Relaxed structures: Ir2CoAl4

Films of Ir2CoAl4 with (0001) faces were cut to different thicknesses. Each has the bulk's composition, and bare surfaces. Indices refer to the conventional cell of the ordered crystal (R-3m). The in-plane lattice was held at the bulk's, and all atoms relaxed.

Ir2CoAl4 (R-3m), relaxed in PBEsol (our DFT code):
{"group": "R-3m", "cell": {"a": 4.156, "c": 19.953}, "sites": [["Al", "6c", 0, 0, 0.1282], ["Al", "6c", 0, 0, 0.3816], ["Co", "3a", 0, 0, 0], ["Ir", "6c", 0, 0, 0.2543]]}

Ir2CoAl4 (R-3m), relaxed in BEEF-vdW (VASP):
{"group": "R-3m", "cell": {"a": 4.196, "c": 20.175}, "sites": [["Al", "6c", 0, 0, 0.1283], ["Al", "6c", 0, 0, 0.3815], ["Co", "3a", 0, 0, 0], ["Ir", "6c", 0, 0, 0.2539]]}

Ir2CoAl4 (R-3m), relaxed in r2SCAN+rVV10 (our DFT code):
{"group": "R-3m", "cell": {"a": 4.154, "c": 19.927}, "sites": [["Al", "6c", 0, 0, 0.1282], ["Al", "6c", 0, 0, 0.3817], ["Co", "3a", 0, 0, 0], ["Ir", "6c", 0, 0, 0.2544]]}

The (0001) surface of Ir2CoAl4 (R-3m), 6.6 Å film, relaxed in r2SCAN (our DFT code):
7
Lattice="4.1611 0 0 -2.0805 3.6036 0 0 0 18.102" pbc="T T F"
Al 2.081 1.201 6.618
Ir 0 0 7.456
Al 0 2.402 8.13
Co 2.081 1.201 9.051
Al 0 0 9.972
Ir 0 2.402 10.646
Al 2.081 1.201 11.484

The (0001) surface of Ir2CoAl4 (R-3m), 6.6 Å film, relaxed in PBEsol (our DFT code):
7
Lattice="4.156 0 0 -2.078 3.5992 0 0 0 18.102" pbc="T T F"
Al 2.078 1.2 6.611
Ir 0 0 7.454
Al 0 2.399 8.135
Co 2.078 1.2 9.051
Al 0 0 9.967
Ir 0 2.399 10.648
Al 2.078 1.2 11.491

The (0001) surface of Ir2CoAl4 (R-3m), 6.6 Å film, relaxed in BEEF-vdW (VASP):
7
Lattice="4.1964 0 0 -2.0982 3.6342 0 0 0 18.102" pbc="T T F"
Al 2.098 1.211 6.579
Ir 0 0 7.421
Al 0 2.423 8.137
Co 2.098 1.211 9.051
Al 0 0 9.965
Ir 0 2.423 10.681
Al 2.098 1.211 11.523

The (0001) surface of Ir2CoAl4 (R-3m), 6.6 Å film, relaxed in r2SCAN+rVV10 (our DFT code):
7
Lattice="4.1537 0 0 -2.0769 3.5972 0 0 0 18.102" pbc="T T F"
Al 2.077 1.199 6.613
Ir 0 0 7.459
Al 0 2.398 8.131
Co 2.077 1.199 9.051
Al 0 0 9.971
Ir 0 2.398 10.643
Al 2.077 1.199 11.489

The (0001) surface of Ir2CoAl4 (R-3m), 13.3 Å film, relaxed in r2SCAN (our DFT code):
14
Lattice="4.1611 0 0 -2.0805 3.6036 0 0 0 24.7398" pbc="T T F"
Al 2.081 1.201 6.633
Ir 0 0 7.462
Al 0 2.402 8.054
Co 2.081 1.201 9.108
Al 0 0 9.96
Ir 0 2.402 10.618
Al 2.081 1.201 11.615
Al 0 2.402 13.125
Ir 2.081 1.201 14.122
Al 0 0 14.78
Co 0 2.402 15.632
Al 2.081 1.201 16.686
Ir 0 0 17.278
Al 0 2.402 18.106

The (0001) surface of Ir2CoAl4 (R-3m), 13.3 Å film, relaxed in PBEsol (our DFT code):
14
Lattice="4.156 0 0 -2.078 3.5992 0 0 0 24.7398" pbc="T T F"
Al 2.078 1.2 6.627
Ir 0 0 7.46
Al 0 2.399 8.064
Co 2.078 1.2 9.112
Al 0 0 9.96
Ir 0 2.399 10.619
Al 2.078 1.2 11.615
Al 0 2.399 13.125
Ir 2.078 1.2 14.121
Al 0 0 14.78
Co 0 2.399 15.628
Al 2.078 1.2 16.676
Ir 0 0 17.28
Al 0 2.399 18.113

The (0001) surface of Ir2CoAl4 (R-3m), 13.3 Å film, relaxed in BEEF-vdW (VASP):
14
Lattice="4.1964 0 0 -2.0982 3.6342 0 0 0 24.7398" pbc="T T F"
Al 2.098 1.211 6.553
Ir 0 0 7.388
Al 0 2.423 8.024
Co 2.098 1.211 9.065
Al 0 0 9.924
Ir 0 2.423 10.607
Al 2.098 1.211 11.605
Al 0 2.423 13.135
Ir 2.098 1.211 14.133
Al 0 0 14.816
Co 0 2.423 15.675
Al 2.098 1.211 16.715
Ir 0 0 17.352
Al 0 2.423 18.187

The (0001) surface of Ir2CoAl4 (R-3m), 13.3 Å film, relaxed in r2SCAN+rVV10 (our DFT code):
14
Lattice="4.1537 0 0 -2.0769 3.5972 0 0 0 24.7398" pbc="T T F"
Al 2.077 1.199 6.635
Ir 0 0 7.472
Al 0 2.398 8.062
Co 2.077 1.199 9.113
Al 0 0 9.967
Ir 0 2.398 10.62
Al 2.077 1.199 11.616
Al 0 2.398 13.123
Ir 2.077 1.199 14.119
Al 0 0 14.773
Co 0 2.398 15.627
Al 2.077 1.199 16.677
Ir 0 0 17.268
Al 0 2.398 18.105

The (0001) surface of Ir2CoAl4 (R-3m), 19.9 Å film, relaxed in r2SCAN (our DFT code):
21
Lattice="4.1611 0 0 -2.0805 3.6036 0 0 0 31.3776" pbc="T T F"
Al 2.081 1.201 6.624
Ir 0 0 7.453
Al 0 2.402 8.041
Co 2.081 1.201 9.1
Al 0 0 9.952
Ir 0 2.402 10.599
Al 2.081 1.201 11.604
Al 0 2.402 13.127
Ir 2.081 1.201 14.103
Al 0 0 14.727
Co 0 2.402 15.689
Al 2.081 1.201 16.651
Ir 0 0 17.275
Al 0 2.402 18.251
Al 0 0 19.774
Ir 0 2.402 20.779
Al 2.081 1.201 21.426
Co 0 0 22.277
Al 0 2.402 23.336
Ir 2.081 1.201 23.925
Al 0 0 24.754

The (0001) surface of Ir2CoAl4 (R-3m), 19.9 Å film, relaxed in PBEsol (our DFT code):
21
Lattice="4.156 0 0 -2.078 3.5992 0 0 0 31.3776" pbc="T T F"
Al 2.078 1.2 6.622
Ir 0 0 7.455
Al 0 2.399 8.057
Co 2.078 1.2 9.109
Al 0 0 9.957
Ir 0 2.399 10.606
Al 2.078 1.2 11.608
Al 0 2.399 13.13
Ir 2.078 1.2 14.107
Al 0 0 14.726
Co 0 2.399 15.689
Al 2.078 1.2 16.652
Ir 0 0 17.271
Al 0 2.399 18.248
Al 0 0 19.77
Ir 0 2.399 20.772
Al 2.078 1.2 21.421
Co 0 0 22.268
Al 0 2.399 23.321
Ir 2.078 1.2 23.922
Al 0 0 24.756

The (0001) surface of Ir2CoAl4 (R-3m), 19.9 Å film, relaxed in BEEF-vdW (VASP):
21
Lattice="4.1964 0 0 -2.0982 3.6342 0 0 0 31.3776" pbc="T T F"
Al 2.098 1.211 6.515
Ir 0 0 7.348
Al 0 2.423 7.98
Co 2.098 1.211 9.027
Al 0 0 9.886
Ir 0 2.423 10.557
Al 2.098 1.211 11.561
Al 0 2.423 13.1
Ir 2.098 1.211 14.08
Al 0 0 14.719
Co 0 2.423 15.689
Al 2.098 1.211 16.659
Ir 0 0 17.298
Al 0 2.423 18.277
Al 0 0 19.816
Ir 0 2.423 20.821
Al 2.098 1.211 21.492
Co 0 0 22.351
Al 0 2.423 23.397
Ir 2.098 1.211 24.03
Al 0 0 24.863

The (0001) surface of Ir2CoAl4 (R-3m), 19.9 Å film, relaxed in r2SCAN+rVV10 (our DFT code):
21
Lattice="4.1537 0 0 -2.0769 3.5972 0 0 0 31.3776" pbc="T T F"
Al 2.077 1.199 6.634
Ir 0 0 7.472
Al 0 2.398 8.058
Co 2.077 1.199 9.113
Al 0 0 9.967
Ir 0 2.398 10.611
Al 2.077 1.199 11.613
Al 0 2.398 13.132
Ir 2.077 1.199 14.109
Al 0 0 14.726
Co 0 2.398 15.689
Al 2.077 1.199 16.652
Ir 0 0 17.268
Al 0 2.398 18.245
Al 0 0 19.764
Ir 0 2.398 20.767
Al 2.077 1.199 21.41
Co 0 0 22.264
Al 0 2.398 23.319
Ir 2.077 1.199 23.906
Al 0 0 24.744
